Relaxed structures from a DFT study of interstitial Ru in GeSe2 (I-42d)

They can include metastable forms and reference structures, such as a clean host or a free molecule. Learned potentials proposed many of the starting structures, and made any amorphous part.

A periodic cell (Ge16RuSe32, charge +2), relaxed in r2SCAN+rVV10 with forces of up to 0.12 eV/Å left:
49
Lattice="-11.5864 0 0 0 -11.5864 0 -5.7932 -5.7932 9.6418" pbc="T T T"
Ge -5.866 -11.407 0.129
Ge -11.516 -5.982 0.173
Se -4.098 -4.25 0.895
Se -1.688 -1.551 0.926
Se -7.201 -1.477 1.134
Se -7.101 -7.168 1.249
Se -10.172 -4.321 1.161
Se -10.263 -10.205 1.306
Se -4.351 -10.125 1.389
Se -1.444 -7.276 1.422
Ge -5.637 -2.868 2.235
Ge -11.737 -2.94 2.274
Ge -5.785 -8.637 2.548
Ge -11.579 -8.722 2.61
Se -7.154 -4.359 3.33
Se -10.219 -13.036 3.368
Se -4.32 -13.038 3.585
Se -13.1 -4.359 3.579
Se -7.281 -10.098 3.706
Se -10.101 -7.227 3.76
Se -4.384 -7.235 3.815
Se -12.956 -10.153 3.868
Ge -8.651 -2.887 4.46
Ge -2.918 -2.909 4.821
Ge -14.506 -8.712 4.971
Ge -8.668 -8.662 4.973
Se -7.259 -13.015 5.694
Se -10.049 -4.291 5.734
Se -13.056 -13.08 6.038
Se -4.364 -4.33 6.04
Se -4.358 -10.212 6.107
Se -13.082 -7.239 6.151
Se -9.933 -9.84 6.719
Se -7.386 -7.527 6.735
Ge -8.671 -11.888 7.19
Ge -8.674 -5.493 7.2
Ge -14.504 -11.681 7.287
Ge -14.496 -5.713 7.293
Se -7.013 -10.491 8.232
Se -10.345 -6.9 8.196
Se -10.15 -13.248 8.406
Se -13.036 -10.221 8.448
Se -13.058 -15.804 8.483
Se -7.243 -15.708 8.45
Se -15.891 -13.167 8.544
Se -15.941 -7.136 8.522
Ru -8.673 -8.691 8.611
Ge -11.479 -11.63 9.54
Ge -5.911 -17.306 9.606

A periodic cell (Ge16RuSe32, charge +4), relaxed in r2SCAN+rVV10:
49
Lattice="-11.5864 0 0 0 -11.5864 0 -5.7932 -5.7932 9.6418" pbc="T T T"
Ge -11.572 -5.749 0.042
Ge -5.785 -0.092 0.127
Ru -2.85 -2.96 0.342
Se -1.462 -7.234 1.139
Se -10.104 -4.256 1.125
Se -10.146 -10.192 1.194
Se -4.324 -10.169 1.214
Se -7.264 -7.205 1.23
Se -7.282 -1.557 1.203
Se -1.394 -1.315 1.32
Se -4.411 -4.496 1.357
Ge -11.585 -8.659 2.342
Ge -5.809 -8.728 2.388
Ge -11.508 -2.924 2.458
Ge -5.877 -2.876 2.551
Se -13.126 -4.344 3.428
Se -7.285 -10.186 3.53
Se -10.131 -7.207 3.508
Se -4.34 -13.028 3.601
Se -13.008 -10.117 3.569
Se -4.394 -7.255 3.608
Se -10.11 -13.061 3.673
Se -7.218 -4.391 3.755
Ge -8.718 -8.699 4.674
Ge -2.896 -8.676 4.778
Ge -14.468 -2.894 4.806
Ge -8.727 -2.957 4.893
Se -10.277 -10.015 5.923
Se -7.19 -7.363 5.936
Se -13.005 -7.227 5.948
Se -13.021 -13.03 5.988
Se -4.345 -10.134 5.964
Se -4.297 -4.324 6.045
Se -7.321 -12.999 6.067
Se -10.169 -4.463 6.055
Ge -8.912 -11.559 7.062
Ge -8.598 -5.909 7.12
Ge -14.51 -11.592 7.157
Ge -14.432 -5.805 7.186
Se -16.049 -12.965 8.35
Se -15.942 -7.239 8.348
Se -12.861 -16.06 8.396
Se -7.362 -15.942 8.393
Se -10.104 -13.039 8.442
Se -13.052 -10.132 8.353
Se -7.377 -9.985 8.437
Se -10.019 -7.492 8.509
Ge -5.731 -5.683 9.442
Ge -11.705 -11.665 9.495

A periodic cell (Ge16RuSe32), relaxed in r2SCAN+rVV10 with forces of up to 0.19 eV/Å left:
49
Lattice="-11.5864 0 0 0 -11.5864 0 -5.7932 -5.7932 9.6418" pbc="T T T"
Ge -0.361 -0.148 0.089
Se -10.48 -10.102 1.142
Se -7.173 -7.262 1.123
Se -1.369 -6.827 1.081
Se -4.31 -10.163 1.194
Se -9.564 -4.648 1.217
Se -7.183 -1.469 1.213
Ru -1.776 -3.978 1.253
Se -4.298 -4.466 1.41
Se -1.878 -1.468 1.389
Ge -11.318 -3.391 2.194
Ge -5.779 -8.717 2.365
Ge -11.716 -8.527 2.404
Ge -5.723 -2.828 2.467
Se -10.313 -13.186 3.389
Se -7.295 -10.126 3.523
Se -13.106 -9.996 3.612
Se -10.155 -7.212 3.599
Se -4.408 -7.239 3.616
Se -13.165 -4.497 3.722
Se -7.191 -4.264 3.659
Se -4.306 -13.046 3.761
Ge -8.742 -14.389 4.739
Ge -8.71 -8.685 4.757
Ge -2.994 -8.641 4.882
Ge -14.476 -2.972 4.936
Se -12.932 -13.051 5.947
Se -7.301 -7.195 5.943
Se -10.174 -4.285 5.927
Se -7.288 -12.957 5.971
Se -4.311 -10.236 6.019
Se -10.095 -10.133 6.019
Se -13.181 -7.262 6.186
Se -4.421 -4.308 6.209
Ge -8.778 -5.76 7.141
Ge -14.335 -11.626 7.166
Ge -8.587 -11.456 7.287
Ge -14.631 -5.814 7.401
Se -15.827 -13.109 8.255
Se -12.906 -10.139 8.347
Se -10.266 -7.204 8.286
Se -7.325 -15.959 8.366
Se -13.131 -15.941 8.534
Se -9.977 -12.969 8.47
Se -6.997 -9.936 8.506
Se -16.046 -7.258 8.639
Ge -16.997 -11.518 9.531
Ge -11.587 -17.357 9.63
Ge -11.51 -11.582 9.615

A periodic cell (Ge16RuSe32, net moment 2 μB), relaxed in r2SCAN+rVV10 with forces of up to 0.12 eV/Å left:
49
Lattice="-11.5864 0 0 0 -11.5864 0 -5.7932 -5.7932 9.6418" pbc="T T T"
Ge -11.325 -5.962 0.042
Se -1.953 -1.048 1.095
Se -10.226 -10.162 1.194
Se -4.351 -10.144 1.208
Se -1.348 -7.261 1.217
Se -7.163 -7.196 1.202
Ru -1.943 -3.439 1.191
Se -7.228 -1.432 1.185
Se -9.753 -4.745 1.319
Se -4.33 -4.363 1.389
Ge -11.39 -3.246 2.12
Ge -5.795 -8.705 2.413
Ge -11.591 -8.745 2.48
Ge -5.795 -2.788 2.472
Se -10.269 -13.125 3.35
Se -13.113 -4.497 3.534
Se -7.261 -10.131 3.607
Se -4.355 -7.282 3.637
Se -7.237 -4.252 3.646
Se -4.312 -13.028 3.726
Se -13.047 -10.157 3.698
Se -10.172 -7.31 3.716
Ge -8.782 -14.383 4.723
Ge -14.451 -2.993 4.819
Ge -14.506 -8.703 4.87
Ge -8.668 -8.704 4.873
Se -7.297 -12.965 5.932
Se -10.186 -4.288 5.908
Se -12.965 -13.109 5.963
Se -7.259 -7.193 6.022
Se -4.3 -10.216 6.056
Se -13.109 -7.273 6.131
Se -4.369 -4.368 6.056
Se -10.075 -10.126 6.151
Ge -8.74 -5.703 7.148
Ge -14.393 -11.681 7.19
Ge -8.597 -11.546 7.33
Ge -14.58 -5.827 7.312
Se -10.301 -7.128 8.235
Se -7.271 -15.806 8.254
Se -15.859 -13.187 8.294
Se -12.961 -10.189 8.365
Se -13.154 -15.912 8.489
Se -16.081 -7.215 8.526
Se -9.977 -13.025 8.562
Se -7.009 -10.141 8.616
Ge -11.62 -17.319 9.613
Ge -6.005 -17.299 9.63
Ge -11.508 -11.569 9.624

A periodic cell (Ge16RuSe32, charge -2), relaxed in r2SCAN+rVV10:
49
Lattice="-11.5864 0 0 0 -11.5864 0 -5.7932 -5.7932 9.6418" pbc="T T T"
Ge -11.218 -5.856 0.003
Ge -0.052 -0.155 0.039
Ge -5.808 -5.75 0.057
Ru -0.335 -3.608 0.22
Se -1.283 -7.247 1.055
Se -10.157 -10.216 1.153
Se -4.381 -10.111 1.196
Se -7.225 -1.411 1.178
Se -7.232 -7.199 1.282
Se -4.393 -4.317 1.31
Se -1.577 -1.515 1.252
Se -9.794 -4.6 1.5
Ge -11.601 -8.759 2.334
Ge -5.781 -8.67 2.442
Ge -11.55 -3.094 2.482
Ge -5.787 -2.783 2.469
Se -13.101 -10.19 3.49
Se -10.166 -13.078 3.578
Se -4.271 -12.966 3.617
Se -7.216 -10.123 3.641
Se -10.176 -7.313 3.552
Se -4.31 -7.258 3.643
Se -13.018 -4.419 3.786
Se -7.148 -4.231 3.752
Ge -14.423 -8.718 4.815
Ge -8.749 -8.714 4.795
Ge -14.481 -14.496 4.853
Ge -8.689 -14.402 4.879
Se -10.245 -10.222 5.805
Se -7.35 -7.07 5.813
Se -12.955 -13.006 5.934
Se -4.268 -10.174 6.037
Se -13.032 -7.271 5.998
Se -4.301 -4.328 6.043
Se -7.321 -12.931 6.138
Se -10.144 -4.247 6.093
Ge -14.379 -11.625 7.204
Ge -8.723 -5.759 7.236
Ge -8.799 -11.426 7.287
Ge -14.632 -5.982 7.398
Se -7.806 -9.517 8.162
Se -13.014 -15.926 8.304
Se -7.175 -15.996 8.407
Se -15.739 -13.164 8.353
Se -13.002 -10.121 8.421
Se -10.162 -7.204 8.45
Se -10.151 -12.975 8.514
Se -16.24 -7.761 8.755
Ge -11.631 -17.293 9.576

A periodic cell (Ge16RuSe32, charge -2, net moment 2 μB), relaxed in r2SCAN+rVV10 with forces of up to 0.12 eV/Å left:
49
Lattice="-11.5864 0 0 0 -11.5864 0 -5.7932 -5.7932 9.6418" pbc="T T T"
Ge -5.815 -5.785 0.055
Ru -0.231 -3.573 0.133
Se -1.306 -7.292 1.001
Se -10.153 -10.25 1.058
Se -7.211 -1.368 1.14
Se -7.213 -7.203 1.339
Se -4.398 -4.328 1.284
Se -1.56 -1.448 1.298
Se -4.302 -10.133 1.372
Se -9.871 -4.644 1.538
Ge -11.596 -8.79 2.275
Ge -5.811 -2.806 2.427
Ge -5.742 -8.649 2.512
Ge -11.577 -3.038 2.454
Se -13.066 -10.16 3.52
Se -10.182 -7.352 3.517
Se -10.148 -13.071 3.556
Se -4.298 -13.029 3.637
Se -7.214 -10.123 3.658
Se -4.307 -7.21 3.719
Se -13.027 -4.412 3.735
Se -7.169 -4.262 3.703
Ge -8.679 -14.425 4.833
Ge -8.791 -8.755 4.794
Ge -14.372 -8.641 4.871
Ge -2.931 -2.971 4.872
Se -12.99 -13.03 5.905
Se -10.268 -10.253 5.851
Se -7.38 -7.165 5.851
Se -4.237 -10.169 6.004
Se -10.136 -4.284 6.001
Se -7.308 -12.961 6.108
Se -13.007 -7.251 6.122
Se -4.262 -4.405 6.122
Ge -14.387 -11.63 7.195
Ge -8.742 -5.772 7.207
Ge -8.808 -11.508 7.274
Ge -14.454 -5.83 7.635
Se -12.735 -15.691 8.329
Se -15.747 -13.167 8.349
Se -7.925 -9.641 8.347
Se -7.26 -15.951 8.382
Se -13.02 -10.147 8.443
Se -16.45 -7.661 8.392
Se -10.22 -13.038 8.459
Se -10.164 -7.161 8.483
Ge -11.555 -17.19 9.639
Ge -17.061 -11.652 9.599
Ge -5.903 -5.921 9.589

A periodic cell (Ge16RuSe32, charge -4), relaxed in r2SCAN+rVV10 with forces of up to 0.11 eV/Å left:
49
Lattice="-11.5864 0 0 0 -11.5864 0 -5.7932 -5.7932 9.6418" pbc="T T T"
Ge -11.838 -5.534 0.494
Se -10.318 -10.394 0.991
Se -7.047 -1.396 1.021
Ru -1.65 -3.596 1.074
Se -1.481 -7.579 1.244
Se -4.047 -4.399 1.23
Se -4.201 -10.19 1.311
Se -7.152 -7.179 1.275
Se -1.929 -1.122 1.442
Se -9.78 -4.886 1.647
Ge -11.258 -3.197 2.244
Ge -5.581 -2.805 2.283
Ge -11.674 -9.022 2.389
Ge -5.734 -8.719 2.372
Se -10.211 -13.063 3.485
Se -7.215 -10.206 3.51
Se -10.218 -7.557 3.527
Se -7.076 -4.217 3.465
Se -13.18 -4.351 3.551
Se -4.32 -12.995 3.72
Se -4.338 -7.29 3.652
Se -13.073 -10.277 3.843
Ge -8.587 -14.363 4.678
Ge -8.713 -8.859 4.777
Ge -14.407 -8.626 4.923
Ge -2.973 -2.962 4.931
Se -7.313 -7.12 5.607
Se -10.083 -4.329 5.706
Se -7.267 -13.036 6.049
Se -4.342 -10.106 5.982
Se -10.01 -10.305 6.054
Se -13.206 -13.052 6.198
Se -13.133 -7.136 6.168
Se -4.362 -4.296 6.261
Ge -8.712 -5.781 6.978
Ge -14.675 -11.579 7.372
Ge -8.462 -11.476 7.598
Ge -14.564 -5.746 7.714
Se -7.304 -15.95 8.197
Se -10.131 -7.193 8.231
Se -12.684 -15.712 8.286
Se -10.251 -13.122 8.281
Se -6.83 -9.259 8.334
Se -16.498 -7.548 8.379
Se -16.376 -12.761 8.507
Se -13.085 -10.182 8.47
Ge -11.425 -17.233 9.513
Ge -11.486 -11.615 9.579
Ge -6.193 -5.98 9.59

A periodic cell (Ge16RuSe32, charge -4, net moment 2 μB), relaxed in r2SCAN+rVV10 with forces of up to 0.10 eV/Å left:
49
Lattice="-11.5864 0 0 0 -11.5864 0 -5.7932 -5.7932 9.6418" pbc="T T T"
Ge -5.773 -6.019 0.06
Ge -11.741 -5.517 0.536
Se -4.058 -4.124 0.917
Se -10.315 -10.334 0.994
Se -7.053 -1.374 1.013
Ru -1.63 -3.513 1.088
Se -7.37 -7.459 1.242
Se -4.263 -10.187 1.318
Se -1.47 -7.482 1.265
Se -1.902 -1.095 1.486
Se -9.713 -4.894 1.7
Ge -11.146 -3.116 2.181
Ge -5.517 -2.753 2.236
Ge -11.682 -8.978 2.4
Ge -5.835 -8.778 2.413
Se -6.976 -4.203 3.415
Se -10.084 -13.026 3.474
Se -7.213 -10.276 3.649
Se -10.237 -7.561 3.604
Se -4.401 -7.287 3.605
Se -13.148 -4.305 3.56
Se -4.326 -12.953 3.731
Se -13.122 -10.247 3.795
Ge -8.498 -14.365 4.663
Ge -8.744 -8.901 4.838
Ge -14.465 -8.61 4.899
Ge -2.974 -2.945 4.904
Se -10.019 -4.329 5.646
Se -7.315 -7.175 5.673
Se -4.364 -10.109 5.99
Se -7.244 -13.046 6.106
Se -10.063 -10.331 6.106
Se -13.162 -7.135 6.129
Se -13.217 -13.044 6.175
Se -4.365 -4.29 6.23
Ge -8.699 -5.758 6.985
Ge -14.661 -11.565 7.376
Ge -8.562 -11.568 7.654
Ge -14.561 -5.736 7.674
Se -7.292 -15.934 8.227
Se -12.662 -15.726 8.184
Se -10.321 -13.243 8.25
Se -10.114 -7.174 8.221
Se -6.827 -9.304 8.403
Se -16.469 -7.52 8.375
Se -16.354 -12.765 8.514
Se -13.063 -10.268 8.502
Ge -11.443 -17.226 9.483
Ge -6.166 -5.96 9.604

A periodic cell (Ge16RuSe32, charge -3, net moment 1 μB), relaxed in r2SCAN+rVV10 with forces of up to 0.10 eV/Å left:
49
Lattice="-11.5864 0 0 0 -11.5864 0 -5.7932 -5.7932 9.6418" pbc="T T T"
Ge -11.754 -5.539 0.472
Se -10.309 -10.355 1.001
Ru -1.699 -3.588 1.036
Se -7.08 -1.403 1.019
Se -1.473 -7.485 1.233
Se -4.153 -4.391 1.173
Se -4.215 -10.168 1.297
Se -7.167 -7.193 1.296
Se -1.88 -1.162 1.493
Se -9.769 -4.842 1.642
Ge -11.293 -3.182 2.248
Ge -5.629 -2.797 2.29
Ge -11.659 -8.959 2.378
Ge -5.739 -8.728 2.402
Se -10.232 -13.059 3.487
Se -7.208 -10.212 3.539
Se -10.19 -7.527 3.536
Se -13.188 -4.363 3.531
Se -7.09 -4.224 3.472
Se -4.323 -12.993 3.677
Se -4.349 -7.291 3.675
Se -13.077 -10.232 3.79
Ge -8.607 -14.366 4.682
Ge -8.726 -8.871 4.792
Ge -14.411 -8.622 4.931
Ge -2.971 -2.949 4.904
Se -7.304 -7.175 5.686
Se -10.089 -4.34 5.711
Se -7.267 -13.052 6.046
Se -4.321 -10.13 6.001
Se -13.169 -13.056 6.148
Se -10.037 -10.318 6.052
Se -13.12 -7.134 6.161
Se -4.36 -4.291 6.219
Ge -8.714 -5.779 6.994
Ge -14.626 -11.603 7.358
Ge -8.481 -11.5 7.576
Ge -14.562 -5.737 7.674
Se -7.291 -15.963 8.225
Se -12.71 -15.71 8.289
Se -10.252 -13.151 8.293
Se -10.138 -7.174 8.255
Se -6.807 -9.307 8.375
Se -16.457 -7.527 8.39
Se -16.321 -12.787 8.497
Se -13.05 -10.195 8.47
Ge -11.452 -17.224 9.527
Ge -11.515 -11.673 9.572
Ge -6.159 -5.975 9.614

A periodic cell (Ge16RuSe32, charge -1, net moment 1 μB), relaxed in r2SCAN+rVV10 with forces of up to 0.15 eV/Å left:
49
Lattice="-11.5864 0 0 0 -11.5864 0 -5.7932 -5.7932 9.6418" pbc="T T T"
Ge -0.289 -0.156 0.077
Se -7.163 -7.258 1.141
Se -1.473 -6.534 1.106
Se -10.343 -10.301 1.186
Se -4.313 -10.172 1.224
Se -9.593 -4.603 1.194
Ru -1.846 -3.929 1.204
Se -7.186 -1.456 1.211
Se -1.86 -1.382 1.372
Se -4.293 -4.464 1.464
Ge -11.369 -3.37 2.158
Ge -11.763 -8.637 2.267
Ge -5.766 -8.705 2.393
Ge -5.739 -2.816 2.486
Se -10.355 -13.198 3.397
Se -10.162 -7.282 3.497
Se -7.245 -10.12 3.587
Se -4.319 -7.273 3.613
Se -13.018 -10.113 3.734
Se -13.212 -4.5 3.677
Se -7.213 -4.245 3.684
Se -4.301 -13.036 3.774
Ge -8.729 -8.647 4.73
Ge -8.781 -14.382 4.758
Ge -14.465 -14.553 4.941
Ge -2.93 -8.725 4.877
Se -10.201 -4.305 5.926
Se -12.918 -13.079 6.002
Se -7.29 -12.964 5.968
Se -10.097 -10.12 5.995
Se -7.31 -7.186 5.955
Se -4.31 -10.252 6.051
Se -13.158 -7.266 6.168
Se -4.412 -4.299 6.217
Ge -14.349 -11.656 7.193
Ge -8.76 -5.731 7.154
Ge -8.578 -11.422 7.27
Ge -14.624 -5.841 7.379
Se -15.863 -13.123 8.279
Se -10.241 -7.196 8.302
Se -7.277 -15.95 8.371
Se -9.992 -12.938 8.439
Se -12.931 -10.149 8.37
Se -13.14 -15.961 8.539
Se -7.021 -9.864 8.48
Se -16.068 -7.32 8.54
Ge -17.042 -11.486 9.515
Ge -11.58 -17.353 9.635
Ge -11.502 -11.569 9.634

A periodic cell (Ge16RuSe32, charge +1, net moment 1 μB), relaxed in r2SCAN+rVV10 with forces of up to 0.14 eV/Å left:
49
Lattice="-11.5864 0 0 0 -11.5864 0 -5.7932 -5.7932 9.6418" pbc="T T T"
Ge -11.525 -5.96 0.131
Ge -5.892 -11.482 0.223
Se -3.864 -4.331 0.767
Se -1.689 -1.585 0.868
Se -10.208 -4.3 1.148
Se -6.994 -7.097 1.239
Se -10.279 -10.201 1.262
Se -7.251 -1.417 1.341
Se -4.331 -10.126 1.375
Se -1.459 -7.242 1.396
Ge -5.664 -3.006 2.315
Ge -11.782 -2.94 2.276
Ge -5.738 -8.623 2.53
Ge -11.581 -8.698 2.561
Se -10.302 -13.045 3.401
Se -7.376 -4.429 3.442
Se -13.142 -4.346 3.595
Se -4.389 -13.014 3.671
Se -7.258 -10.072 3.675
Se -10.089 -7.202 3.689
Se -4.349 -7.225 3.823
Se -12.934 -10.125 3.851
Ge -8.811 -2.96 4.53
Ge -2.935 -14.432 4.829
Ge -8.653 -8.626 4.917
Ge -14.46 -8.682 4.982
Se -7.318 -13.06 5.613
Se -10.254 -4.271 5.88
Se -13.034 -13.08 6.078
Se -4.3 -10.177 6.137
Se -4.326 -4.323 6.063
Se -13.047 -7.209 6.166
Se -7.4 -7.438 6.647
Se -9.885 -9.838 6.655
Ge -8.656 -11.916 7.131
Ge -8.783 -5.501 7.217
Ge -14.444 -11.644 7.324
Ge -14.478 -5.706 7.328
Se -6.958 -10.512 8.113
Se -10.171 -13.276 8.289
Se -10.348 -6.978 8.275
Se -7.292 -15.729 8.439
Se -13.029 -15.834 8.547
Se -12.962 -10.205 8.492
Ru -8.586 -8.728 8.532
Se -15.947 -7.151 8.504
Se -15.845 -13.14 8.563
Ge -11.325 -11.603 9.52
Ge -5.926 -17.315 9.568

A periodic cell (Ge16RuSe32, charge -4), relaxed in r2SCAN+rVV10 with forces of up to 0.15 eV/Å left:
49
Lattice="-11.5864 0 0 0 -11.5864 0 -5.7932 -5.7932 9.6418" pbc="T T T"
Ge -5.84 -11.61 0.307
Se -10.344 -10.322 0.791
Se -1.263 -7.18 0.926
Se -9.926 -4.31 1.093
Ru -3.05 -2.799 1.073
Se -7.213 -7.366 1.212
Se -1.19 -1.206 1.266
Se -4.35 -10.19 1.496
Se -4.776 -4.536 1.507
Se -7.458 -1.341 1.466
Ge -11.657 -8.829 2.094
Ge -11.251 -2.815 2.231
Ge -5.756 -8.646 2.611
Ge -6.153 -2.879 2.686
Se -1.711 -4.168 2.802
Se -4.087 -13.237 3.094
Se -10.094 -7.339 3.191
Se -13.063 -10.036 3.523
Se -10.037 -13.042 3.735
Se -7.333 -10.062 3.678
Se -4.421 -7.294 3.939
Se -7.198 -4.078 4.337
Ge -14.331 -2.994 4.646
Ge -8.847 -8.588 4.746
Ge -14.353 -8.662 5.239
Ge -8.911 -14.303 5.566
Se -12.444 -6.837 5.596
Se -12.851 -13.082 5.712
Se -10.622 -4.823 5.811
Se -4.365 -10.564 5.853
Se -10.284 -9.993 5.998
Se -3.994 -4.491 5.961
Se -7.486 -7.148 6.076
Se -7.169 -12.494 6.25
Ge -14.459 -11.933 7.086
Ge -13.958 -5.874 7.132
Ge -9.093 -5.857 7.312
Ge -8.696 -11.104 7.407
Se -15.204 -7.551 8.023
Se -13.113 -10.294 8.246
Se -10.033 -12.845 8.404
Se -7.942 -15.811 8.488
Se -15.413 -13.477 8.509
Se -12.927 -15.944 8.661
Ge -5.929 -5.859 8.816
Se -7.549 -9.649 8.855
Se -10.253 -7.462 8.859
Ge -5.555 -11.621 9.067
Ge -11.728 -11.67 9.537

A periodic cell (Ge16RuSe32, charge +1, net moment 1 μB), relaxed in r2SCAN+rVV10:
49
Lattice="-11.5864 0 0 0 -11.5864 0 -5.7932 -5.7932 9.6418" pbc="T T T"
Ge -11.544 -5.666 0.087
Ge -5.81 -0.263 0.102
Se -4.406 -10.202 1.105
Se -10.059 -10.136 1.088
Se -7.318 -7.317 1.103
Ru -2.944 -2.984 1.09
Se -1.369 -7.215 1.187
Se -9.94 -4.311 1.203
Se -7.466 -1.429 1.346
Se -1.196 -1.235 1.332
Se -4.696 -4.633 1.544
Ge -11.501 -8.706 2.332
Ge -5.84 -8.749 2.321
Ge -11.301 -2.795 2.397
Ge -6.109 -2.934 2.522
Se -4.044 -13.278 2.963
Se -13.23 -4.17 2.979
Se -7.286 -10.164 3.548
Se -12.977 -10.148 3.51
Se -4.384 -7.312 3.532
Se -10.099 -7.26 3.568
Se -10.11 -12.914 3.774
Se -7.281 -4.257 4.034
Ge -2.868 -8.722 4.678
Ge -2.832 -2.917 4.712
Ge -8.629 -8.657 4.793
Ge -8.793 -14.369 5.11
Se -4.306 -10.203 5.846
Se -13.009 -7.202 5.803
Se -4.278 -4.318 5.946
Se -13.003 -13.08 5.973
Se -10.118 -10.044 6.026
Se -7.232 -7.207 5.981
Se -7.277 -12.909 6.248
Se -10.237 -4.256 6.202
Ge -14.491 -11.601 7.126
Ge -14.42 -5.837 7.106
Ge -8.788 -5.916 7.348
Ge -8.725 -11.389 7.372
Se -15.934 -7.244 8.243
Se -7.199 -15.884 8.268
Se -13.014 -10.129 8.264
Se -12.897 -16.167 8.409
Se -16.044 -12.909 8.367
Se -10.069 -12.968 8.496
Se -7.374 -9.883 8.773
Se -10.132 -7.739 8.858
Ge -5.701 -5.679 9.399
Ge -11.728 -11.649 9.52

A periodic cell (Ge16RuSe32, charge +2), relaxed in HSE06:
49
Lattice="-11.5864 0 0 0 -11.5864 0 -5.7932 -5.7932 9.6418" pbc="T T T"
Ge -5.877 -11.422 0.127
Ge -11.508 -5.968 0.16
Se -4.126 -4.225 0.884
Se -1.661 -1.572 0.905
Se -7.201 -1.484 1.137
Se -10.179 -4.319 1.163
Se -10.273 -10.233 1.312
Se -7.103 -7.152 1.259
Se -4.376 -10.141 1.395
Se -1.419 -7.263 1.418
Ge -5.635 -2.855 2.237
Ge -11.736 -2.94 2.267
Ge -5.789 -8.634 2.543
Ge -11.579 -8.731 2.596
Se -7.148 -4.331 3.331
Se -10.219 -13.051 3.361
Se -4.304 -13.044 3.579
Se -13.096 -4.342 3.576
Se -7.273 -10.076 3.728
Se -12.975 -10.137 3.85
Se -10.103 -7.26 3.765
Se -4.369 -7.251 3.799
Ge -8.661 -2.888 4.462
Ge -2.911 -2.904 4.825
Ge -14.5 -8.706 4.973
Ge -8.672 -8.668 4.997
Se -7.29 -13.002 5.693
Se -10.037 -4.324 5.72
Se -13.057 -13.072 6.037
Se -4.351 -4.333 6.028
Se -4.343 -10.204 6.11
Se -13.088 -7.237 6.155
Se -9.92 -9.836 6.737
Se -7.414 -7.535 6.751
Ge -8.664 -11.858 7.196
Ge -8.688 -5.522 7.204
Ge -14.5 -11.677 7.282
Ge -14.494 -5.71 7.287
Se -7.02 -10.478 8.239
Se -10.344 -6.909 8.213
Se -7.252 -15.753 8.448
Se -10.132 -13.204 8.418
Se -13.025 -10.232 8.444
Se -13.065 -15.821 8.487
Se -15.884 -13.148 8.537
Se -15.94 -7.128 8.508
Ru -8.678 -8.691 8.615
Ge -5.91 -17.326 9.603
Ge -11.478 -11.618 9.555

A periodic cell (Ge16RuSe32, charge +1, net moment 1 μB), relaxed in HSE06:
49
Lattice="-11.5864 0 0 0 -11.5864 0 -5.7932 -5.7932 9.6418" pbc="T T T"
Ge -11.515 -5.947 0.115
Ge -5.903 -11.502 0.227
Se -3.888 -4.302 0.738
Se -1.67 -1.604 0.847
Se -6.984 -7.079 1.247
Se -10.215 -4.306 1.16
Se -10.295 -10.228 1.268
Se -4.356 -10.145 1.38
Se -1.429 -7.229 1.388
Se -7.237 -1.44 1.353
Ge -5.656 -3.014 2.329
Ge -11.78 -2.937 2.267
Ge -5.736 -8.617 2.526
Ge -11.58 -8.706 2.552
Se -10.307 -13.053 3.397
Se -7.383 -4.408 3.448
Se -13.147 -4.32 3.587
Se -4.389 -13.024 3.678
Se -7.246 -10.049 3.693
Se -10.084 -7.233 3.691
Se -12.948 -10.117 3.835
Se -4.327 -7.236 3.803
Ge -8.829 -2.958 4.528
Ge -2.933 -14.425 4.838
Ge -8.656 -8.633 4.938
Ge -14.454 -8.681 4.977
Se -7.353 -13.044 5.603
Se -10.24 -4.286 5.886
Se -13.036 -13.08 6.085
Se -4.28 -10.174 6.139
Se -4.316 -4.323 6.057
Se -13.058 -7.209 6.168
Se -9.873 -9.831 6.672
Se -7.426 -7.435 6.654
Ge -8.65 -11.881 7.131
Ge -8.793 -5.524 7.231
Ge -14.436 -11.644 7.322
Ge -14.475 -5.703 7.322
Se -6.965 -10.498 8.118
Se -10.155 -13.237 8.283
Se -10.345 -6.98 8.292
Se -7.299 -15.768 8.441
Se -12.956 -10.212 8.486
Ru -8.593 -8.724 8.529
Se -15.947 -7.142 8.491
Se -13.032 -15.856 8.554
Se -15.834 -13.126 8.558
Ge -11.324 -11.59 9.518
Ge -5.929 -5.752 9.565

A periodic cell (Ge16RuSe32), relaxed in HSE06:
49
Lattice="-11.5864 0 0 0 -11.5864 0 -5.7932 -5.7932 9.6418" pbc="T T T"
Ge -0.351 -0.161 0.093
Se -10.49 -10.111 1.131
Se -7.157 -7.246 1.126
Se -1.356 -6.842 1.099
Se -4.341 -10.164 1.207
Se -9.58 -4.671 1.222
Se -7.169 -1.479 1.211
Ru -1.775 -3.989 1.251
Se -4.313 -4.452 1.396
Se -1.832 -1.497 1.392
Ge -11.32 -3.392 2.181
Ge -5.783 -8.704 2.377
Ge -11.711 -8.533 2.392
Ge -5.723 -2.837 2.472
Se -10.311 -13.207 3.387
Se -7.293 -10.109 3.532
Se -13.114 -9.976 3.6
Se -10.164 -7.228 3.602
Se -4.403 -7.24 3.62
Se -4.299 -13.051 3.737
Se -13.173 -4.469 3.7
Se -7.192 -4.249 3.673
Ge -8.75 -14.392 4.743
Ge -8.708 -8.674 4.764
Ge -2.99 -8.639 4.88
Ge -14.475 -2.957 4.918
Se -10.172 -4.292 5.914
Se -12.942 -13.055 5.95
Se -7.288 -12.961 5.965
Se -4.295 -10.236 6.017
Se -10.078 -10.113 6.042
Se -7.319 -7.192 5.96
Se -13.194 -7.263 6.194
Se -4.4 -4.286 6.199
Ge -8.785 -5.753 7.147
Ge -14.34 -11.627 7.163
Ge -8.578 -11.457 7.276
Ge -14.633 -5.804 7.39
Se -15.848 -13.082 8.247
Se -12.905 -10.158 8.35
Se -10.267 -7.189 8.292
Se -7.314 -15.987 8.372
Se -13.138 -15.954 8.536
Se -9.954 -12.944 8.485
Se -7.005 -9.98 8.499
Se -16.046 -7.245 8.63
Ge -17.019 -11.518 9.549
Ge -11.597 -17.359 9.631
Ge -11.502 -11.577 9.616
